Relaxed structures: Hf2ZrNbO8

Biaxial strain was applied to Hf2ZrNbO8 in the (110) plane. Positive strain is tensile. The atoms and the rest of the lattice relaxed, so that the only stress is the imposed one.

Hf2ZrNbO8 (P-4m2), -1% biaxial strain in the (110) plane, relaxed in PBEsol (VASP):
{"group": "C222", "cell": {"a": 4.979, "b": 5.054, "c": 10.089}, "sites": [["Hf", "4j", 0, 0.5, 0.247], ["Nb", "2a", 0, 0, 0], ["O", "4k", 0.25, 0.25, 0.1429], ["O", "4k", 0.25, 0.25, 0.394], ["O", "4k", 0.25, 0.25, 0.6492], ["O", "4k", 0.25, 0.25, 0.9001], ["Zr", "2d", 0, 0, 0.5]]}

Hf2ZrNbO8 (P-4m2), -0.5% biaxial strain in the (110) plane, relaxed in PBEsol (VASP):
{"group": "C222", "cell": {"a": 5.004, "b": 5.042, "c": 10.14}, "sites": [["Hf", "4j", 0, 0.5, 0.247], ["Nb", "2a", 0, 0, 0], ["O", "4k", 0.25, 0.25, 0.1439], ["O", "4k", 0.25, 0.25, 0.3949], ["O", "4k", 0.25, 0.25, 0.6502], ["O", "4k", 0.25, 0.25, 0.901], ["Zr", "2d", 0, 0, 0.5]]}

Hf2ZrNbO8 (P-4m2), +0.5% biaxial strain in the (110) plane, relaxed in PBEsol (VASP):
{"group": "C222", "cell": {"a": 5.017, "b": 5.054, "c": 10.242}, "sites": [["Hf", "4j", 0, 0.5, 0.247], ["Nb", "2a", 0, 0, 0], ["O", "4k", 0.25, 0.25, 0.097], ["O", "4k", 0.25, 0.25, 0.3478], ["O", "4k", 0.25, 0.25, 0.6031], ["O", "4k", 0.25, 0.25, 0.8541], ["Zr", "2d", 0, 0, 0.5]]}

Hf2ZrNbO8 (P-4m2), +1% biaxial strain in the (110) plane, relaxed in PBEsol (VASP):
{"group": "C222", "cell": {"a": 5.004, "b": 5.08, "c": 10.293}, "sites": [["Hf", "4j", 0, 0.5, 0.247], ["Nb", "2a", 0, 0, 0], ["O", "4k", 0.25, 0.25, 0.096], ["O", "4k", 0.25, 0.25, 0.3467], ["O", "4k", 0.25, 0.25, 0.602], ["O", "4k", 0.25, 0.25, 0.8531], ["Zr", "2d", 0, 0, 0.5]]}

Hf2ZrNbO8 (P-4m2), +1% biaxial strain in the (110) plane, other dimensions held, relaxed in PBEsol (VASP):
{"group": "C222", "cell": {"a": 5.029, "b": 5.08, "c": 10.293}, "sites": [["Hf", "4j", 0, 0.5, 0.247], ["Nb", "2a", 0, 0, 0], ["O", "4k", 0.25, 0.25, 0.0957], ["O", "4k", 0.25, 0.25, 0.3464], ["O", "4k", 0.25, 0.25, 0.6017], ["O", "4k", 0.25, 0.25, 0.8528], ["Zr", "2d", 0, 0, 0.5]]}
